Relaxed structures: Ag2GaAlTe4

In Ag2GaAlTe4, every Al atom was replaced by V, Fe or In. Each began in the structure of Ag2GaAlTe4, and the atoms and the lattice relaxed within its symmetry.

Ag2GaAlTe4 (I-4), relaxed in LDA (GPAW):
{"group": "I-4", "cell": {"a": 6.187, "c": 12.026}, "sites": [["Ag", "2a", 0, 0, 0], ["Ag", "2c", 0, 0.5, 0.25], ["Al", "2d", 0, 0.5, 0.75], ["Ga", "2b", 0, 0, 0.5], ["Te", "8g", 0.238, 0.7503, 0.6252]]}

Ag2GaFeTe4 (I-4), held on the lattice of Ag2GaAlTe4, spin-polarized, relaxed in LDA (GPAW):
{"group": "I-4", "cell": {"a": 6.187, "c": 12.026}, "sites": [["Ag", "2a", 0, 0, 0], ["Ag", "2c", 0, 0.5, 0.25], ["Fe", "2d", 0, 0.5, 0.75], ["Ga", "2b", 0, 0, 0.5], ["Te", "8g", 0.2308, 0.7398, 0.6303]]}
